Relaxed structures from a DFT study of F on S's site in MoS2 (P63/mmc)

They can include metastable forms and reference structures, such as a clean host or a free molecule. Learned potentials proposed many of the starting structures, and made any amorphous part.

A periodic cell (FMo18S35, charge +1), relaxed in r2SCAN+rVV10:
54
Lattice="9.5196 0 0 4.7598 8.2442 0 0 0 12.4361" pbc="T T T"
S 1.591 0.914 1.555
S 4.763 0.913 1.558
S 7.934 0.913 1.555
S 3.176 3.663 1.556
S 6.349 3.663 1.557
S 9.521 3.664 1.554
S 4.763 6.411 1.557
S 7.937 6.411 1.558
S 11.108 6.411 1.558
Mo 3.171 1.826 3.108
Mo 6.345 1.825 3.108
Mo 9.518 1.826 3.104
Mo 4.758 4.574 3.11
Mo 7.931 4.573 3.109
Mo 11.103 4.573 3.108
Mo 6.344 7.322 3.109
Mo 9.517 7.322 3.111
Mo 12.691 7.322 3.109
S 1.588 0.917 4.658
S 4.763 0.915 4.661
S 7.938 0.915 4.658
S 3.175 3.661 4.66
S 6.351 3.661 4.661
S 9.523 3.659 4.658
S 4.763 6.411 4.661
S 7.935 6.409 4.662
S 11.11 6.409 4.661
S 9.518 7.325 7.73
S 3.144 1.827 7.762
S 6.372 1.829 7.761
S 4.76 4.577 7.779
S 7.946 4.554 7.753
S 11.09 4.554 7.759
S 6.331 7.349 7.754
S 12.706 7.345 7.76
F 9.52 1.827 8.081
Mo 1.584 0.915 9.328
Mo 4.762 0.916 9.285
Mo 7.937 0.914 9.325
Mo 3.161 3.656 9.324
Mo 6.372 3.657 9.322
Mo 9.52 3.658 9.326
Mo 4.767 6.434 9.323
Mo 7.94 6.414 9.289
Mo 11.107 6.411 9.285
S 9.52 7.325 10.843
S 3.167 1.804 10.867
S 6.347 1.801 10.864
S 9.515 1.825 10.876
S 4.765 4.578 10.869
S 7.962 4.593 10.866
S 11.08 4.584 10.867
S 6.377 7.339 10.867
S 12.667 7.337 10.864

A periodic cell (FMo18S35, charge -1), relaxed in r2SCAN+rVV10:
54
Lattice="9.5196 0 0 4.7598 8.2442 0 0 0 12.4361" pbc="T T T"
S 1.591 0.923 1.56
S 4.763 0.923 1.563
S 7.936 0.923 1.56
S 3.177 3.67 1.563
S 6.348 3.67 1.563
S 9.522 3.67 1.557
S 4.763 6.418 1.562
S 7.938 6.422 1.563
S 11.106 6.421 1.562
Mo 3.171 1.835 3.117
Mo 6.346 1.834 3.117
Mo 9.519 1.834 3.112
Mo 4.758 4.583 3.119
Mo 7.932 4.582 3.114
Mo 11.103 4.582 3.113
Mo 6.345 7.332 3.116
Mo 9.518 7.332 3.119
Mo 12.691 7.332 3.116
S 1.587 0.924 4.67
S 4.763 0.924 4.672
S 7.939 0.923 4.67
S 3.172 3.672 4.671
S 6.353 3.67 4.671
S 9.523 3.669 4.669
S 4.763 6.42 4.67
S 7.935 6.417 4.67
S 11.109 6.417 4.67
S 6.376 1.85 7.739
S 3.138 1.862 7.734
S 6.34 7.316 7.749
S 9.513 7.305 7.749
F 9.504 1.357 7.815
S 8 4.524 7.808
S 11.053 4.524 7.8
S 4.761 4.578 7.773
S 12.686 7.291 7.754
Mo 1.545 0.925 9.266
Mo 4.762 0.917 9.263
Mo 7.982 0.903 9.259
Mo 3.173 3.681 9.321
Mo 6.364 3.679 9.318
Mo 4.766 6.421 9.316
Mo 7.925 6.423 9.324
Mo 11.116 6.418 9.319
Mo 9.529 3.752 9.479
S 3.152 1.801 10.82
S 6.366 1.798 10.816
S 9.512 1.839 10.835
S 9.513 7.357 10.845
S 4.765 4.581 10.875
S 7.886 4.63 10.92
S 11.157 4.63 10.926
S 6.349 7.38 10.851
S 12.694 7.368 10.856

A periodic cell (FMo18S35, atomic moments summing to 0.9 μB), relaxed in r2SCAN+rVV10:
54
Lattice="9.5196 0 0 4.7598 8.2442 0 0 0 12.4361" pbc="T T T"
S 1.591 0.92 1.554
S 4.762 0.919 1.556
S 7.935 0.92 1.553
S 3.176 3.667 1.556
S 6.348 3.667 1.557
S 9.522 3.669 1.552
S 4.763 6.416 1.556
S 7.936 6.418 1.557
S 11.107 6.418 1.556
Mo 3.171 1.831 3.109
Mo 6.345 1.831 3.109
Mo 9.518 1.831 3.103
Mo 4.758 4.579 3.11
Mo 7.931 4.579 3.108
Mo 11.104 4.579 3.107
Mo 6.344 7.328 3.109
Mo 9.517 7.328 3.11
Mo 12.691 7.328 3.108
S 1.587 0.921 4.659
S 4.763 0.92 4.662
S 7.939 0.92 4.659
S 3.174 3.667 4.662
S 6.351 3.666 4.662
S 9.523 3.666 4.659
S 4.762 6.416 4.661
S 7.935 6.415 4.662
S 11.109 6.415 4.661
S 3.143 1.838 7.749
S 6.375 1.835 7.752
S 7.969 4.545 7.784
S 11.071 4.544 7.786
S 4.76 4.578 7.775
S 6.337 7.323 7.751
S 9.516 7.313 7.752
S 12.696 7.317 7.758
F 9.519 1.532 7.96
Mo 1.571 0.905 9.296
Mo 4.762 0.917 9.28
Mo 7.958 0.904 9.295
Mo 3.167 3.662 9.316
Mo 6.367 3.663 9.316
Mo 4.766 6.427 9.322
Mo 7.926 6.421 9.315
Mo 11.117 6.418 9.311
Mo 9.521 3.745 9.426
S 3.157 1.802 10.843
S 6.36 1.8 10.841
S 9.517 1.845 10.842
S 9.517 7.342 10.85
S 4.762 4.574 10.866
S 7.903 4.621 10.911
S 11.138 4.616 10.911
S 6.357 7.357 10.867
S 12.685 7.353 10.866

A periodic cell (FMo38S75, charge +1), relaxed in r2SCAN+rVV10:
114
Lattice="-11.1062 -8.2442 0 1.5866 -13.7404 0 -3.1732 -5.4962 12.4361" pbc="T T T"
S -7.932 -21.069 1.548
S -9.52 -18.319 1.549
S -0.002 -12.825 1.548
S -6.346 -18.32 1.551
S -7.933 -15.572 1.552
S -4.76 -15.572 1.553
S -1.587 -15.573 1.552
S -9.52 -12.824 1.552
S -6.347 -12.824 1.553
S -3.174 -12.825 1.552
S -11.106 -10.076 1.551
S -7.933 -10.076 1.552
S -4.76 -10.076 1.552
S -1.587 -10.076 1.551
S -6.346 -7.328 1.551
S -3.174 -7.328 1.552
S -0.001 -7.328 1.552
S -4.76 -4.58 1.552
S -1.587 -4.58 1.552
Mo -9.52 -20.153 3.1
Mo -6.348 -20.153 3.105
Mo -7.934 -17.405 3.106
Mo -4.76 -17.405 3.107
Mo -9.52 -14.657 3.107
Mo -6.347 -14.657 3.108
Mo -3.173 -14.657 3.107
Mo 0 -14.656 3.106
Mo -11.107 -11.908 3.107
Mo -7.934 -11.908 3.107
Mo -4.76 -11.908 3.107
Mo -1.586 -11.909 3.105
Mo -9.52 -9.159 3.106
Mo -6.347 -9.16 3.107
Mo -3.173 -9.16 3.107
Mo 0 -9.161 3.106
Mo -4.76 -6.412 3.107
Mo -1.587 -6.412 3.107
Mo -3.173 -3.664 3.107
S -7.937 -21.066 4.66
S -9.52 -18.325 4.66
S -6.348 -18.321 4.661
S -3.173 -18.32 4.662
S -11.106 -15.574 4.662
S -7.934 -15.574 4.662
S -4.76 -15.573 4.662
S -1.585 -15.572 4.662
S -9.52 -12.824 4.662
S -6.347 -12.824 4.663
S -3.172 -12.824 4.662
S 0.004 -12.822 4.66
S -11.106 -10.075 4.661
S -7.934 -10.075 4.662
S -4.76 -10.076 4.662
S -1.586 -10.077 4.661
S -6.348 -7.327 4.661
S -3.173 -7.328 4.662
S -1.586 -4.58 4.662
S -11.096 -22.866 7.769
S -6.383 -20.16 7.77
S -11.083 -17.431 7.769
S -7.959 -17.433 7.769
S -4.782 -17.419 7.764
S -1.591 -17.403 7.757
S -12.691 -14.654 7.757
S -6.353 -14.66 7.752
S -3.18 -14.662 7.752
S -9.523 -14.648 7.752
S -11.109 -11.883 7.763
S -7.934 -11.902 7.752
S -4.754 -11.911 7.753
S -1.55 -11.915 7.769
S -6.338 -9.162 7.752
S -3.15 -9.171 7.764
S -9.533 -9.124 7.768
S -4.76 -6.416 7.757
F -9.52 -20.153 8.093
Mo -9.52 -23.788 9.328
Mo -11.101 -21.065 9.345
Mo -7.941 -21.065 9.345
Mo -12.668 -18.334 9.328
Mo -9.521 -18.328 9.345
Mo -6.372 -18.335 9.328
Mo -3.18 -18.323 9.312
Mo -11.103 -15.573 9.307
Mo -7.941 -15.575 9.305
Mo -4.769 -15.578 9.31
Mo -1.588 -15.568 9.307
Mo -12.694 -12.818 9.313
Mo -9.521 -12.813 9.31
Mo -6.347 -12.824 9.306
Mo -3.167 -12.828 9.306
Mo -7.933 -10.069 9.305
Mo -4.751 -10.08 9.31
Mo -6.351 -7.331 9.307
Mo -3.168 -7.331 9.312
S -11.126 -22.886 10.882
S -7.915 -22.885 10.882
S -12.689 -20.177 10.882
S -9.521 -20.152 10.896
S -6.351 -20.177 10.882
S -11.084 -17.395 10.883
S -7.957 -17.395 10.882
S -4.771 -17.41 10.87
S -1.592 -17.401 10.865
S -12.689 -14.654 10.866
S -6.355 -14.657 10.863
S -3.181 -14.661 10.863
S -9.521 -14.648 10.863
S -11.107 -11.897 10.87
S -7.931 -11.902 10.863
S -4.756 -11.914 10.863
S -6.34 -9.164 10.863
S -3.164 -9.166 10.87
S -4.761 -6.418 10.865

A periodic cell (FMo38S75, charge -1), relaxed in r2SCAN+rVV10:
114
Lattice="-11.1062 -8.2442 0 1.5866 -13.7404 0 -3.1732 -5.4962 12.4361" pbc="T T T"
S -7.933 -21.069 1.546
S -9.52 -18.32 1.547
S -6.348 -18.321 1.547
S -7.934 -15.572 1.549
S -4.762 -15.572 1.547
S -1.588 -15.572 1.546
S -9.521 -12.826 1.548
S -6.347 -12.825 1.547
S -3.172 -12.826 1.548
S -0.001 -12.825 1.545
S -11.107 -10.076 1.547
S -7.933 -10.075 1.549
S -4.76 -10.075 1.549
S -1.585 -10.076 1.548
S -6.347 -7.328 1.548
S -3.172 -7.328 1.548
S 0.001 -7.328 1.548
S -4.761 -4.58 1.546
S -1.587 -4.581 1.547
Mo -9.52 -20.154 3.1
Mo -6.349 -20.153 3.103
Mo -7.934 -17.405 3.104
Mo -4.762 -17.405 3.103
Mo -9.52 -14.656 3.106
Mo -6.348 -14.658 3.104
Mo -3.174 -14.658 3.104
Mo -0.001 -14.655 3.103
Mo -11.107 -11.908 3.103
Mo -7.934 -11.908 3.103
Mo -4.759 -11.909 3.103
Mo -1.585 -11.909 3.103
Mo -9.521 -9.159 3.103
Mo -6.346 -9.16 3.105
Mo -3.172 -9.16 3.104
Mo 0.001 -9.161 3.105
Mo -4.76 -6.412 3.103
Mo -1.586 -6.413 3.104
Mo -3.174 -3.664 3.102
S -7.937 -21.067 4.66
S -9.52 -18.324 4.662
S -6.349 -18.32 4.66
S -3.174 -18.321 4.658
S -11.106 -15.573 4.661
S -7.934 -15.574 4.662
S -4.761 -15.574 4.66
S -1.587 -15.573 4.659
S -9.52 -12.823 4.66
S -6.347 -12.824 4.658
S -3.172 -12.825 4.659
S 0.004 -12.823 4.66
S -11.107 -10.075 4.659
S -7.934 -10.076 4.659
S -4.759 -10.077 4.659
S -1.584 -10.077 4.66
S -6.348 -7.327 4.659
S -3.173 -7.328 4.66
S -1.587 -4.58 4.659
S -11.108 -22.921 7.742
S -6.403 -20.13 7.737
S -1.592 -17.419 7.743
S -6.354 -14.672 7.749
S -3.174 -14.669 7.734
S -11.108 -11.916 7.75
S -7.933 -11.923 7.742
S -4.748 -11.913 7.736
S -1.537 -11.891 7.734
S -9.525 -9.171 7.743
S -6.351 -9.168 7.727
S -4.772 -6.417 7.744
F -9.538 -20.616 7.81
S -11.044 -17.457 7.801
S -7.993 -17.457 7.8
S -4.783 -17.415 7.76
S -12.692 -14.672 7.753
S -9.523 -14.673 7.774
S -3.153 -9.166 7.753
Mo -9.522 -23.82 9.302
Mo -11.055 -21.077 9.265
Mo -7.991 -21.067 9.268
Mo -12.673 -18.32 9.32
Mo -6.37 -18.317 9.326
Mo -3.181 -18.325 9.3
Mo -11.118 -15.572 9.334
Mo -7.927 -15.571 9.332
Mo -4.761 -15.574 9.303
Mo -1.593 -15.585 9.294
Mo -12.698 -12.83 9.304
Mo -9.52 -12.825 9.308
Mo -6.339 -12.829 9.296
Mo -3.15 -12.833 9.277
Mo -7.929 -10.086 9.29
Mo -4.757 -10.076 9.288
Mo -6.374 -7.337 9.278
Mo -3.182 -7.332 9.304
Mo -9.515 -18.263 9.475
S -11.113 -22.88 10.842
S -7.929 -22.878 10.839
S -12.657 -20.188 10.831
S -6.386 -20.189 10.835
S -3.167 -14.652 10.846
S -4.737 -11.911 10.837
S -6.351 -9.162 10.839
S -4.789 -6.424 10.845
S -9.524 -20.155 10.855
S -11.146 -17.371 10.93
S -7.897 -17.365 10.933
S -4.759 -17.408 10.862
S -1.593 -17.409 10.856
S -12.714 -14.65 10.868
S -9.522 -14.645 10.872
S -6.332 -14.643 10.865
S -11.11 -11.908 10.86
S -7.925 -11.908 10.854
S -3.181 -9.168 10.856

A periodic cell (FMo38S75, atomic moments summing to 0.9 μB), relaxed in r2SCAN+rVV10:
114
Lattice="-11.1062 -8.2442 0 1.5866 -13.7404 0 -3.1732 -5.4962 12.4361" pbc="T T T"
S -7.932 -21.069 1.548
S -9.52 -18.319 1.548
S -6.347 -18.32 1.55
S -1.587 -15.573 1.549
S -6.347 -12.824 1.55
S -0.001 -12.825 1.547
S -11.106 -10.076 1.549
S -1.586 -10.076 1.55
S -3.173 -7.328 1.55
S -4.76 -4.58 1.55
S -1.587 -4.58 1.549
S -7.933 -15.572 1.551
S -4.761 -15.572 1.55
S -9.52 -12.825 1.551
S -3.173 -12.826 1.55
S -7.933 -10.075 1.551
S -4.76 -10.075 1.551
S -6.347 -7.328 1.55
S 0 -7.329 1.55
Mo -9.52 -20.153 3.101
Mo -6.348 -20.153 3.105
Mo -7.934 -17.405 3.106
Mo -4.761 -17.405 3.105
Mo -9.52 -14.657 3.106
Mo -6.347 -14.657 3.106
Mo -3.174 -14.657 3.105
Mo 0 -14.656 3.104
Mo -11.107 -11.908 3.105
Mo -7.934 -11.908 3.105
Mo -4.76 -11.908 3.105
Mo -1.586 -11.909 3.105
Mo -9.521 -9.159 3.105
Mo -6.347 -9.16 3.106
Mo -3.173 -9.161 3.106
Mo 0 -9.161 3.106
Mo -4.76 -6.412 3.105
Mo -1.587 -6.412 3.105
Mo -3.173 -3.664 3.105
S -7.937 -21.066 4.66
S -9.52 -18.325 4.661
S -6.348 -18.321 4.661
S -3.174 -18.32 4.66
S -11.106 -15.573 4.661
S -7.934 -15.573 4.661
S -4.761 -15.573 4.661
S -1.586 -15.572 4.66
S -9.52 -12.824 4.661
S -6.347 -12.824 4.66
S -3.172 -12.825 4.66
S 0.004 -12.823 4.66
S -11.107 -10.075 4.66
S -7.934 -10.075 4.661
S -4.759 -10.076 4.661
S -1.585 -10.077 4.661
S -6.347 -7.327 4.661
S -3.173 -7.328 4.66
S -1.587 -4.58 4.66
S -3.176 -14.668 7.745
S -4.751 -11.914 7.745
S -6.345 -9.169 7.742
S -4.765 -6.419 7.75
S -11.102 -22.902 7.755
S -6.39 -20.154 7.754
S -11.067 -17.439 7.793
S -7.975 -17.441 7.792
S -4.778 -17.418 7.76
S -1.591 -17.413 7.751
S -12.692 -14.663 7.759
S -9.523 -14.665 7.773
S -6.352 -14.667 7.754
S -11.108 -11.904 7.761
S -7.934 -11.917 7.751
S -1.544 -11.909 7.753
S -9.527 -9.161 7.754
S -3.155 -9.17 7.758
F -9.523 -20.443 7.969
Mo -9.521 -23.808 9.319
Mo -11.084 -21.084 9.306
Mo -7.957 -21.084 9.306
Mo -12.676 -18.334 9.32
Mo -6.365 -18.335 9.321
Mo -3.18 -18.327 9.306
Mo -11.117 -15.571 9.33
Mo -7.926 -15.572 9.328
Mo -4.764 -15.578 9.307
Mo -1.589 -15.579 9.302
Mo -12.697 -12.825 9.312
Mo -9.52 -12.822 9.315
Mo -6.34 -12.828 9.304
Mo -3.159 -12.832 9.293
Mo -7.932 -10.081 9.3
Mo -4.755 -10.082 9.3
Mo -6.361 -7.336 9.293
Mo -3.176 -7.333 9.309
Mo -9.521 -18.25 9.44
S -11.12 -22.89 10.866
S -7.92 -22.89 10.866
S -12.673 -20.186 10.855
S -6.368 -20.187 10.856
S -9.521 -20.145 10.859
S -11.141 -17.373 10.926
S -7.902 -17.372 10.925
S -4.763 -17.413 10.864
S -1.595 -17.406 10.863
S -3.173 -14.659 10.856
S -12.709 -14.649 10.873
S -9.521 -14.648 10.874
S -6.336 -14.648 10.869
S -11.109 -11.906 10.869
S -7.926 -11.907 10.862
S -4.746 -11.914 10.852
S -6.345 -9.166 10.852
S -3.175 -9.17 10.862
S -4.775 -6.423 10.857

A periodic cell (FMo18S35, charge +1), relaxed in HSE06:
54
Lattice="9.5196 0 0 4.7598 8.2442 0 0 0 12.4361" pbc="T T T"
S 1.589 0.912 1.573
S 4.761 0.912 1.576
S 7.933 0.912 1.573
S 3.175 3.662 1.575
S 6.347 3.661 1.576
S 9.52 3.663 1.573
S 4.762 6.41 1.576
S 7.935 6.41 1.577
S 11.107 6.41 1.577
Mo 3.171 1.826 3.108
Mo 6.345 1.825 3.108
Mo 9.517 1.826 3.104
Mo 4.758 4.573 3.11
Mo 7.931 4.573 3.109
Mo 11.103 4.573 3.108
Mo 6.344 7.322 3.109
Mo 9.517 7.322 3.111
Mo 12.691 7.322 3.109
S 1.586 0.916 4.639
S 4.761 0.914 4.642
S 7.937 0.914 4.639
S 3.174 3.66 4.642
S 6.349 3.659 4.643
S 9.521 3.658 4.639
S 4.761 6.41 4.642
S 7.934 6.408 4.643
S 11.108 6.408 4.642
S 9.52 7.327 7.748
S 3.145 1.828 7.781
S 6.373 1.83 7.78
S 4.761 4.578 7.798
S 7.948 4.556 7.772
S 11.092 4.555 7.778
S 6.333 7.35 7.773
S 12.708 7.346 7.779
F 9.522 1.828 8.1
Mo 1.584 0.915 9.328
Mo 4.762 0.916 9.285
Mo 7.937 0.914 9.325
Mo 3.161 3.656 9.324
Mo 6.372 3.657 9.322
Mo 9.521 3.658 9.326
Mo 4.767 6.434 9.323
Mo 7.941 6.415 9.289
Mo 11.108 6.411 9.285
S 3.168 1.805 10.849
S 6.349 1.802 10.845
S 4.766 4.58 10.85
S 7.963 4.595 10.848
S 11.082 4.585 10.848
S 6.378 7.34 10.848
S 9.521 7.326 10.824
S 12.668 7.338 10.846
S 9.516 1.826 10.857

A periodic cell (FMo18S35, net moment 1 μB), relaxed in HSE06:
54
Lattice="9.5196 0 0 4.7598 8.2442 0 0 0 12.4361" pbc="T T T"
S 1.589 0.918 1.574
S 4.761 0.919 1.576
S 7.933 0.918 1.573
S 3.175 3.666 1.575
S 6.347 3.666 1.576
S 9.52 3.668 1.572
S 4.761 6.415 1.575
S 7.935 6.417 1.577
S 11.106 6.416 1.576
Mo 3.17 1.831 3.11
Mo 6.345 1.831 3.11
Mo 9.518 1.831 3.105
Mo 4.757 4.578 3.109
Mo 7.932 4.579 3.108
Mo 11.103 4.579 3.108
Mo 6.344 7.328 3.109
Mo 9.518 7.328 3.11
Mo 12.691 7.328 3.109
S 1.585 0.92 4.643
S 4.761 0.919 4.644
S 7.938 0.919 4.643
S 3.173 3.667 4.643
S 6.349 3.666 4.643
S 9.521 3.663 4.642
S 4.761 6.414 4.642
S 7.934 6.414 4.643
S 11.108 6.414 4.643
S 3.147 1.835 7.767
S 6.375 1.833 7.768
S 7.965 4.548 7.802
S 11.076 4.548 7.807
S 4.76 4.581 7.786
S 6.339 7.321 7.767
S 9.518 7.312 7.771
S 12.7 7.319 7.772
F 9.523 1.537 7.984
Mo 1.572 0.902 9.294
Mo 4.763 0.916 9.28
Mo 7.958 0.904 9.291
Mo 3.174 3.655 9.311
Mo 6.358 3.656 9.31
Mo 4.766 6.427 9.318
Mo 7.925 6.419 9.315
Mo 11.121 6.419 9.312
Mo 9.519 3.762 9.437
S 3.159 1.802 10.822
S 6.361 1.8 10.82
S 9.519 1.85 10.824
S 4.763 4.575 10.844
S 9.519 7.34 10.83
S 6.355 7.359 10.846
S 12.69 7.358 10.846
S 7.888 4.623 10.897
S 11.154 4.619 10.896

A periodic cell (FMo18S35, charge -1), relaxed in HSE06:
54
Lattice="9.5196 0 0 4.7598 8.2442 0 0 0 12.4361" pbc="T T T"
S 1.59 0.922 1.579
S 4.761 0.922 1.582
S 7.934 0.922 1.579
S 3.175 3.669 1.581
S 6.347 3.668 1.581
S 9.521 3.67 1.576
S 4.761 6.418 1.581
S 7.936 6.421 1.581
S 11.106 6.42 1.581
Mo 3.171 1.835 3.117
Mo 6.346 1.834 3.117
Mo 9.518 1.834 3.112
Mo 4.758 4.582 3.116
Mo 7.932 4.582 3.114
Mo 11.103 4.582 3.114
Mo 6.344 7.332 3.115
Mo 9.517 7.331 3.117
Mo 12.691 7.332 3.115
S 4.761 6.418 4.649
S 7.934 6.416 4.65
S 11.108 6.416 4.65
S 1.585 0.923 4.65
S 4.762 0.922 4.652
S 7.938 0.922 4.651
S 3.172 3.671 4.651
S 6.351 3.67 4.651
S 9.522 3.667 4.65
F 9.509 1.356 7.84
S 3.139 1.861 7.756
S 6.378 1.852 7.758
S 8.001 4.527 7.83
S 11.052 4.529 7.821
S 4.761 4.58 7.79
S 6.343 7.306 7.765
S 9.516 7.308 7.77
S 12.69 7.288 7.767
Mo 1.547 0.911 9.261
Mo 4.763 0.919 9.264
Mo 7.982 0.898 9.255
Mo 3.175 3.68 9.319
Mo 6.357 3.676 9.316
Mo 4.765 6.42 9.316
Mo 7.927 6.424 9.323
Mo 11.118 6.423 9.319
Mo 9.529 3.765 9.496
S 3.151 1.803 10.799
S 6.37 1.8 10.796
S 9.516 1.843 10.812
S 6.349 7.378 10.834
S 9.515 7.358 10.827
S 12.698 7.371 10.838
S 4.765 4.582 10.856
S 7.873 4.634 10.905
S 11.169 4.637 10.91

A periodic cell (FMo18S35, charge +1), relaxed in DD-RSH-CAM:
54
Lattice="9.5196 0 0 4.7598 8.2442 0 0 0 12.4361" pbc="T T T"
S 1.589 0.913 1.574
S 4.761 0.912 1.577
S 7.933 0.912 1.574
S 3.175 3.662 1.575
S 6.347 3.661 1.576
S 9.52 3.663 1.573
S 4.762 6.41 1.576
S 7.935 6.41 1.578
S 11.107 6.41 1.577
Mo 3.171 1.825 3.108
Mo 6.344 1.825 3.108
Mo 9.517 1.825 3.104
Mo 4.757 4.573 3.11
Mo 7.931 4.573 3.109
Mo 11.103 4.573 3.108
Mo 6.344 7.322 3.109
Mo 9.517 7.322 3.111
Mo 12.691 7.322 3.109
S 1.586 0.916 4.638
S 4.762 0.914 4.642
S 7.937 0.914 4.639
S 3.174 3.66 4.641
S 6.349 3.659 4.642
S 9.521 3.658 4.639
S 4.762 6.41 4.642
S 7.934 6.408 4.643
S 11.109 6.408 4.642
S 9.52 7.326 7.749
S 3.145 1.828 7.781
S 6.373 1.83 7.78
S 4.761 4.578 7.799
S 7.948 4.556 7.772
S 11.092 4.554 7.778
S 6.333 7.35 7.773
S 12.708 7.346 7.779
F 9.522 1.828 8.1
Mo 1.584 0.915 9.328
Mo 4.762 0.916 9.285
Mo 7.938 0.915 9.325
Mo 3.161 3.656 9.324
Mo 6.372 3.657 9.322
Mo 9.521 3.659 9.326
Mo 4.767 6.435 9.323
Mo 7.941 6.415 9.289
Mo 11.108 6.411 9.285
S 3.168 1.805 10.848
S 6.349 1.802 10.845
S 4.766 4.579 10.85
S 7.963 4.595 10.847
S 11.082 4.585 10.848
S 6.378 7.34 10.848
S 9.521 7.326 10.824
S 12.668 7.338 10.845
S 9.516 1.826 10.857

A periodic cell (FMo18S35, net moment 1 μB), relaxed in DD-RSH-CAM:
54
Lattice="9.5196 0 0 4.7598 8.2442 0 0 0 12.4361" pbc="T T T"
S 1.589 0.919 1.574
S 4.761 0.919 1.576
S 7.933 0.919 1.574
S 3.175 3.666 1.576
S 6.348 3.666 1.576
S 9.521 3.668 1.572
S 4.761 6.415 1.575
S 7.935 6.417 1.577
S 11.107 6.416 1.576
Mo 3.17 1.831 3.11
Mo 6.345 1.831 3.11
Mo 9.517 1.831 3.105
Mo 4.757 4.578 3.109
Mo 7.931 4.578 3.109
Mo 11.103 4.578 3.108
Mo 6.344 7.328 3.109
Mo 9.518 7.328 3.11
Mo 12.691 7.328 3.109
S 1.585 0.92 4.642
S 4.762 0.919 4.644
S 7.938 0.92 4.643
S 3.173 3.667 4.643
S 6.349 3.666 4.643
S 9.521 3.663 4.642
S 4.761 6.414 4.642
S 7.934 6.414 4.642
S 11.108 6.414 4.642
S 3.146 1.835 7.766
S 6.376 1.833 7.767
S 7.965 4.547 7.802
S 11.075 4.547 7.807
S 4.76 4.582 7.786
S 6.339 7.321 7.767
S 9.517 7.311 7.77
S 12.7 7.32 7.772
F 9.523 1.534 7.995
Mo 1.571 0.903 9.293
Mo 4.763 0.916 9.277
Mo 7.958 0.905 9.291
Mo 3.174 3.655 9.31
Mo 6.358 3.656 9.309
Mo 4.766 6.428 9.317
Mo 7.925 6.419 9.314
Mo 11.121 6.419 9.31
Mo 9.519 3.763 9.44
S 3.158 1.801 10.821
S 6.361 1.799 10.818
S 9.519 1.851 10.824
S 4.763 4.575 10.843
S 9.519 7.339 10.828
S 6.356 7.36 10.845
S 12.689 7.358 10.845
S 7.887 4.624 10.898
S 11.155 4.62 10.897

A periodic cell (FMo18S35, charge -1), relaxed in DD-RSH-CAM:
54
Lattice="9.5196 0 0 4.7598 8.2442 0 0 0 12.4361" pbc="T T T"
S 1.59 0.923 1.58
S 4.761 0.923 1.582
S 7.934 0.922 1.58
S 3.175 3.669 1.581
S 6.347 3.668 1.582
S 9.521 3.67 1.577
S 4.761 6.418 1.581
S 7.936 6.421 1.582
S 11.106 6.42 1.581
Mo 3.171 1.834 3.117
Mo 6.346 1.834 3.117
Mo 9.518 1.834 3.112
Mo 4.758 4.582 3.117
Mo 7.932 4.582 3.114
Mo 11.103 4.582 3.114
Mo 6.344 7.332 3.116
Mo 9.517 7.331 3.117
Mo 12.691 7.332 3.116
S 4.761 6.418 4.649
S 7.934 6.416 4.65
S 11.108 6.416 4.65
S 1.585 0.924 4.651
S 4.762 0.923 4.652
S 7.939 0.923 4.651
S 3.172 3.671 4.651
S 6.351 3.67 4.651
S 9.522 3.668 4.65
S 3.139 1.861 7.755
S 6.379 1.851 7.757
S 8.002 4.525 7.831
S 11.051 4.527 7.822
S 4.761 4.579 7.79
S 6.343 7.306 7.765
S 9.515 7.306 7.77
S 12.69 7.288 7.768
F 9.508 1.353 7.85
Mo 1.546 0.912 9.26
Mo 4.763 0.919 9.262
Mo 7.982 0.898 9.254
Mo 3.175 3.679 9.318
Mo 6.358 3.676 9.316
Mo 4.766 6.421 9.315
Mo 7.926 6.424 9.323
Mo 11.119 6.423 9.319
Mo 9.529 3.767 9.497
S 3.151 1.802 10.797
S 6.37 1.799 10.794
S 9.515 1.844 10.81
S 6.349 7.379 10.832
S 9.515 7.358 10.825
S 12.698 7.373 10.836
S 4.765 4.582 10.855
S 7.873 4.634 10.905
S 11.169 4.638 10.91

A periodic cell (FMo18S35, net moment 1 μB), relaxed in HSE06:
54
Lattice="9.5196 0 0 4.7598 8.2442 0 0 0 12.4361" pbc="T T T"
S 1.59 0.914 1.572
S 4.764 0.914 1.576
S 7.936 0.914 1.573
S 3.175 3.664 1.575
S 6.349 3.663 1.575
S 9.523 3.664 1.574
S 4.762 6.412 1.576
S 7.938 6.411 1.577
S 11.11 6.411 1.576
Mo 3.17 1.83 3.108
Mo 6.345 1.83 3.109
Mo 9.518 1.831 3.105
Mo 4.757 4.579 3.109
Mo 7.932 4.578 3.109
Mo 11.103 4.578 3.11
Mo 6.344 7.328 3.108
Mo 9.518 7.327 3.11
Mo 12.691 7.328 3.11
S 1.587 0.918 4.642
S 4.762 0.917 4.643
S 7.939 0.919 4.643
S 3.175 3.663 4.643
S 6.349 3.664 4.643
S 9.522 3.66 4.643
S 4.763 6.413 4.643
S 7.935 6.412 4.643
S 11.11 6.412 4.644
S 3.13 1.822 7.807
S 6.342 1.843 7.773
S 4.761 4.581 7.786
S 7.923 4.578 7.767
S 11.095 4.556 7.767
S 9.504 7.335 7.771
S 6.334 7.372 7.802
S 12.708 7.353 7.768
F 9.265 1.983 7.984
Mo 4.773 0.925 9.312
Mo 7.935 0.943 9.291
Mo 3.166 3.669 9.311
Mo 6.362 3.662 9.318
Mo 9.501 3.659 9.294
Mo 4.759 6.426 9.31
Mo 7.935 6.402 9.315
Mo 11.108 6.415 9.28
Mo 1.671 0.867 9.437
S 6.37 1.815 10.846
S 9.535 1.823 10.824
S 4.757 4.587 10.844
S 7.964 4.573 10.846
S 11.073 4.584 10.822
S 9.529 7.322 10.83
S 12.672 7.357 10.82
S 3.23 1.854 10.896
S 6.361 7.269 10.898
